Relaxed structures: NbRu3

In NbRu3, one Nb atom in 8 was replaced by Li, Co or Ni. All runs used one cell of 32 atoms, in which the atoms and the lattice relaxed.

NbRu3 (Pm-3m), relaxed in AM05 (VASP):
{"group": "Pm-3m", "cell": {"a": 3.847}, "sites": [["Nb", "1a", 0, 0, 0], ["Ru", "3c", 0, 0.5, 0.5]]}

NbRu3 (Pm-3m), relaxed in vdW-DF3-opt1 (Quantum ESPRESSO):
{"group": "Pm-3m", "cell": {"a": 3.866}, "sites": [["Nb", "1a", 0, 0, 0], ["Ru", "3c", 0, 0.5, 0.5]]}

Li substituting for Nb in NbRu3 (Pm-3m), 1 in 8, relaxed in r2SCAN (our DFT code):
{"group": "Pm-3m", "cell": {"a": 7.716}, "sites": [["Li", "1a", 0, 0, 0], ["Nb", "1b", 0.5, 0.5, 0.5], ["Nb", "3c", 0, 0.5, 0.5], ["Nb", "3d", 0, 0, 0.5], ["Ru", "12i", 0, 0.2447, 0.2447], ["Ru", "12j", 0.2507, 0.2507, 0.5]]}

Li substituting for Nb in NbRu3 (Pm-3m), 1 in 8, relaxed in PBEsol (our DFT code):
{"group": "Pm-3m", "cell": {"a": 7.677}, "sites": [["Li", "1a", 0, 0, 0], ["Nb", "1b", 0.5, 0.5, 0.5], ["Nb", "3c", 0, 0.5, 0.5], ["Nb", "3d", 0, 0, 0.5], ["Ru", "12i", 0, 0.2452, 0.2452], ["Ru", "12j", 0.2505, 0.2505, 0.5]]}

Li substituting for Nb in NbRu3 (Pm-3m), 1 in 8, relaxed in HSE06 (our DFT code):
{"group": "Pm-3m", "cell": {"a": 7.668}, "sites": [["Li", "1a", 0, 0, 0], ["Nb", "1b", 0.5, 0.5, 0.5], ["Nb", "3c", 0, 0.5, 0.5], ["Nb", "3d", 0, 0, 0.5], ["Ru", "12i", 0, 0.2425, 0.2425], ["Ru", "12j", 0.2511, 0.2511, 0.5]]}

Co substituting for Nb in NbRu3 (Pm-3m), 1 in 8, spin-polarized, relaxed in r2SCAN (our DFT code):
{"group": "Pm-3m", "cell": {"a": 7.714}, "sites": [["Co", "1a", 0, 0, 0], ["Nb", "1b", 0.5, 0.5, 0.5], ["Nb", "3c", 0, 0.5, 0.5], ["Nb", "3d", 0, 0, 0.5], ["Ru", "12i", 0, 0.2424, 0.2424], ["Ru", "12j", 0.2503, 0.2503, 0.5]]}

Co substituting for Nb in NbRu3 (Pm-3m), 1 in 8, spin-polarized, relaxed in PBEsol (our DFT code):
{"group": "Pm-3m", "cell": {"a": 7.67}, "sites": [["Co", "1a", 0, 0, 0], ["Nb", "1b", 0.5, 0.5, 0.5], ["Nb", "3c", 0, 0.5, 0.5], ["Nb", "3d", 0, 0, 0.5], ["Ru", "12i", 0, 0.2424, 0.2424], ["Ru", "12j", 0.2499, 0.2499, 0.5]]}

Co substituting for Nb in NbRu3 (Pm-3m), 1 in 8, spin-polarized, relaxed in HSE06 (our DFT code) (doubtful):
{"group": "Pm-3m", "cell": {"a": 7.676}, "sites": [["Co", "1a", 0, 0, 0], ["Nb", "1b", 0.5, 0.5, 0.5], ["Nb", "3c", 0, 0.5, 0.5], ["Nb", "3d", 0, 0, 0.5], ["Ru", "12i", 0, 0.2434, 0.2434], ["Ru", "12j", 0.2509, 0.2509, 0.5]]}

Ni substituting for Nb in NbRu3 (Pm-3m), 1 in 8, relaxed in r2SCAN (our DFT code):
{"group": "Pm-3m", "cell": {"a": 7.712}, "sites": [["Nb", "1b", 0.5, 0.5, 0.5], ["Nb", "3c", 0, 0.5, 0.5], ["Nb", "3d", 0, 0, 0.5], ["Ni", "1a", 0, 0, 0], ["Ru", "12i", 0, 0.2422, 0.2422], ["Ru", "12j", 0.2503, 0.2503, 0.5]]}

Ni substituting for Nb in NbRu3 (Pm-3m), 1 in 8, relaxed in PBEsol (our DFT code):
{"group": "Pm-3m", "cell": {"a": 7.672}, "sites": [["Nb", "1b", 0.5, 0.5, 0.5], ["Nb", "3c", 0, 0.5, 0.5], ["Nb", "3d", 0, 0, 0.5], ["Ni", "1a", 0, 0, 0], ["Ru", "12i", 0, 0.243, 0.243], ["Ru", "12j", 0.2502, 0.2502, 0.5]]}

Ni substituting for Nb in NbRu3 (Pm-3m), 1 in 8, relaxed in AM05 (VASP):
{"group": "Pm-3m", "cell": {"a": 7.661}, "sites": [["Nb", "1b", 0.5, 0.5, 0.5], ["Nb", "3c", 0, 0.5, 0.5], ["Nb", "3d", 0, 0, 0.5], ["Ni", "1a", 0, 0, 0], ["Ru", "12i", 0, 0.2425, 0.2425], ["Ru", "12j", 0.2503, 0.2503, 0.5]]}

Ni substituting for Nb in NbRu3 (Pm-3m), 1 in 8, relaxed in vdW-DF3-opt1 (Quantum ESPRESSO):
{"group": "Pm-3m", "cell": {"a": 7.701}, "sites": [["Nb", "1b", 0.5, 0.5, 0.5], ["Nb", "3c", 0, 0.5, 0.5], ["Nb", "3d", 0, 0, 0.5], ["Ni", "1a", 0, 0, 0], ["Ru", "12i", 0, 0.2431, 0.2431], ["Ru", "12j", 0.2501, 0.2501, 0.5]]}

Ni substituting for Nb in NbRu3 (Pm-3m), 1 in 8, relaxed in HSE06 (our DFT code):
{"group": "Pm-3m", "cell": {"a": 7.665}, "sites": [["Nb", "1b", 0.5, 0.5, 0.5], ["Nb", "3c", 0, 0.5, 0.5], ["Nb", "3d", 0, 0, 0.5], ["Ni", "1a", 0, 0, 0], ["Ru", "12i", 0, 0.2414, 0.2414], ["Ru", "12j", 0.2502, 0.2502, 0.5]]}
